Relaxed structures: Ti5RhPd4

Films of Ti5RhPd4 were cut with (110) or (101) faces. Each has the bulk's composition, and bare surfaces. Indices refer to the conventional cell of the ordered crystal (P4/mmm). On the tetragonal axes of the simpler crystal in which Rh and Pd aren't told apart, (110) is of the type {110} and (101) is of the type {501}. The in-plane lattice was held at the bulk's, and all atoms relaxed.

Ti5RhPd4 (P4/mmm), relaxed in r2SCAN+D3(BJ):
{"group": "P4/mmm", "cell": {"a": 2.829, "c": 18.659}, "sites": [["Pd", "2h", 0.5, 0.5, 0.1015], ["Pd", "2h", 0.5, 0.5, 0.3039], ["Rh", "1d", 0.5, 0.5, 0.5], ["Ti", "1a", 0, 0, 0], ["Ti", "2g", 0, 0, 0.2022], ["Ti", "2g", 0, 0, 0.4061]]}

The (110) surface of Ti5RhPd4 (P4/mmm), 8.0 Å film, relaxed in r2SCAN:
40
Lattice="18.7395 0 0 0 4.0309 0 0 0 18.9708" pbc="T T F"
Ti 7.811 2.015 6.229
Ti 10.929 2.015 6.229
Rh 9.37 0 6.46
Ti 0 2.015 6.484
Ti 3.831 2.015 6.469
Ti 14.909 2.015 6.469
Pd 1.905 0 6.629
Pd 5.719 0 6.578
Pd 13.021 0 6.578
Pd 16.834 0 6.629
Ti 7.644 0 8.4
Ti 11.095 0 8.4
Rh 9.37 2.015 8.448
Ti 0 0 8.516
Ti 3.871 0 8.5
Ti 14.869 0 8.5
Pd 1.951 2.015 8.492
Pd 5.839 2.015 8.472
Pd 12.901 2.015 8.472
Pd 16.788 2.015 8.492
Pd 1.951 0 10.478
Pd 5.839 0 10.499
Rh 9.37 0 10.523
Pd 12.901 0 10.499
Pd 16.788 0 10.478
Ti 0 2.015 10.455
Ti 3.871 2.015 10.471
Ti 14.869 2.015 10.471
Ti 7.644 2.015 10.571
Ti 11.095 2.015 10.571
Pd 1.905 2.015 12.342
Pd 16.834 2.015 12.342
Pd 5.719 2.015 12.393
Pd 13.021 2.015 12.393
Ti 0 0 12.486
Ti 3.831 0 12.502
Ti 14.909 0 12.502
Rh 9.37 2.015 12.51
Ti 7.811 0 12.742
Ti 10.929 0 12.742

The (110) surface of Ti5RhPd4 (P4/mmm), 8.0 Å film, relaxed in PBEsol:
40
Lattice="18.7259 0 0 0 3.9868 0 0 0 18.9708" pbc="T T F"
Ti 7.8 1.993 6.3
Ti 10.926 1.993 6.3
Rh 9.363 0 6.477
Ti 0 1.993 6.547
Ti 3.84 1.993 6.526
Ti 14.886 1.993 6.526
Pd 1.913 0 6.643
Pd 5.734 0 6.602
Pd 12.992 0 6.602
Pd 16.813 0 6.643
Ti 7.631 0 8.434
Ti 11.094 0 8.434
Ti 0 0 8.527
Ti 3.854 0 8.513
Ti 14.872 0 8.513
Pd 1.939 1.993 8.496
Pd 5.791 1.993 8.483
Rh 9.363 1.993 8.455
Pd 12.935 1.993 8.483
Pd 16.787 1.993 8.496
Ti 0 1.993 10.444
Pd 1.939 0 10.475
Pd 5.791 0 10.488
Rh 9.363 0 10.516
Pd 12.935 0 10.488
Pd 16.787 0 10.475
Ti 3.854 1.993 10.457
Ti 7.631 1.993 10.537
Ti 11.094 1.993 10.537
Ti 14.872 1.993 10.457
Pd 1.913 1.993 12.328
Pd 16.813 1.993 12.328
Ti 0 0 12.424
Ti 3.84 0 12.445
Ti 14.886 0 12.445
Pd 5.734 1.993 12.369
Pd 12.992 1.993 12.369
Rh 9.363 1.993 12.494
Ti 7.8 0 12.67
Ti 10.926 0 12.67

The (110) surface of Ti5RhPd4 (P4/mmm), 8.0 Å film, relaxed in r2SCAN+D3(BJ):
40
Lattice="18.6551 0 0 0 4.0018 0 0 0 18.9708" pbc="T T F"
Ti 7.763 2.001 6.218
Ti 10.892 2.001 6.218
Rh 9.328 0 6.458
Ti 0 2.001 6.466
Ti 3.811 2.001 6.451
Ti 14.844 2.001 6.451
Pd 1.898 0 6.625
Pd 5.702 0 6.573
Pd 12.953 0 6.573
Pd 16.757 0 6.625
Ti 7.609 0 8.404
Ti 11.046 0 8.404
Rh 9.328 2.001 8.449
Ti 0 0 8.513
Ti 3.853 0 8.498
Ti 14.802 0 8.498
Pd 1.941 2.001 8.495
Pd 5.805 2.001 8.475
Pd 12.85 2.001 8.475
Pd 16.714 2.001 8.495
Pd 1.941 0 10.476
Pd 5.805 0 10.496
Rh 9.328 0 10.522
Pd 12.85 0 10.496
Pd 16.714 0 10.476
Ti 0 2.001 10.458
Ti 3.853 2.001 10.473
Ti 14.802 2.001 10.473
Ti 7.609 2.001 10.567
Ti 11.046 2.001 10.567
Pd 1.898 2.001 12.346
Pd 16.757 2.001 12.346
Pd 5.702 2.001 12.398
Pd 12.953 2.001 12.398
Ti 0 0 12.505
Ti 3.811 0 12.52
Ti 14.844 0 12.52
Rh 9.328 2.001 12.513
Ti 7.763 0 12.753
Ti 10.892 0 12.753

The (101) surface of Ti5RhPd4 (P4/mmm), 8.4 Å film, relaxed in r2SCAN:
30
Lattice="18.9549 0 0 0 2.8502 0 0 0 20.829" pbc="T T F"
Ti 10.73 0 6.136
Pd 1.943 1.425 6.851
Pd 5.257 1.425 7.064
Ti 14.655 0 7.23
Rh 9.309 1.425 7.545
Pd 12.419 1.425 7.611
Ti 18.789 0 7.944
Ti 7.248 0 8.336
Ti 3.488 0 8.517
Pd 16.475 1.425 8.535
Ti 10.572 0 9.248
Ti 14.053 0 9.625
Pd 1.443 1.425 9.594
Pd 5.474 1.425 9.832
Ti 18.122 0 10.415
Rh 8.645 1.425 10.415
Pd 11.816 1.425 10.997
Ti 3.237 0 11.204
Pd 15.846 1.425 11.235
Ti 6.718 0 11.581
Ti 13.801 0 12.312
Pd 0.815 1.425 12.294
Ti 10.042 0 12.493
Ti 17.456 0 12.885
Pd 4.871 1.425 13.218
Rh 7.981 1.425 13.284
Ti 2.634 0 13.599
Pd 12.032 1.425 13.765
Pd 15.347 1.425 13.978
Ti 6.559 0 14.693

The (101) surface of Ti5RhPd4 (P4/mmm), 8.4 Å film, relaxed in PBEsol:
30
Lattice="18.9369 0 0 0 2.8191 0 0 0 20.829" pbc="T T F"
Ti 10.801 0 6.281
Pd 1.926 1.41 6.846
Ti 14.652 0 7.228
Pd 5.235 1.41 7.171
Rh 9.224 1.41 7.554
Ti 18.756 0 7.883
Pd 12.443 1.41 7.87
Ti 7.174 0 8.426
Ti 3.423 0 8.513
Pd 16.475 1.41 8.548
Ti 10.483 0 9.256
Ti 14.161 0 9.641
Pd 1.369 1.41 9.563
Pd 5.327 1.41 9.939
Ti 18.105 0 10.415
Rh 8.637 1.41 10.415
Pd 11.946 1.41 10.89
Ti 3.112 0 11.188
Pd 15.904 1.41 11.266
Ti 6.79 0 11.573
Ti 13.85 0 12.316
Pd 0.798 1.41 12.281
Ti 10.099 0 12.403
Ti 17.454 0 12.946
Pd 4.83 1.41 12.959
Rh 8.049 1.41 13.275
Ti 2.621 0 13.601
Pd 12.038 1.41 13.658
Pd 15.347 1.41 13.983
Ti 6.472 0 14.548

The (101) surface of Ti5RhPd4 (P4/mmm), 8.4 Å film, relaxed in r2SCAN+D3(BJ):
30
Lattice="18.8684 0 0 0 2.8297 0 0 0 20.829" pbc="T T F"
Ti 10.684 0 6.13
Pd 1.937 1.415 6.852
Pd 5.239 1.415 7.067
Ti 14.591 0 7.224
Rh 9.254 1.415 7.541
Pd 12.358 1.415 7.629
Ti 18.696 0 7.942
Ti 7.208 0 8.348
Ti 3.472 0 8.525
Pd 16.396 1.415 8.545
Ti 10.52 0 9.241
Ti 13.989 0 9.622
Pd 1.437 1.415 9.597
Pd 5.441 1.415 9.843
Ti 18.04 0 10.415
Rh 8.605 1.415 10.415
Pd 11.77 1.415 10.986
Ti 3.222 0 11.207
Pd 15.774 1.415 11.232
Ti 6.691 0 11.588
Ti 13.739 0 12.304
Pd 0.814 1.415 12.284
Ti 10.002 0 12.481
Ti 17.383 0 12.887
Pd 4.853 1.415 13.2
Rh 7.957 1.415 13.288
Ti 2.619 0 13.605
Pd 11.972 1.415 13.762
Pd 15.274 1.415 13.977
Ti 6.527 0 14.699
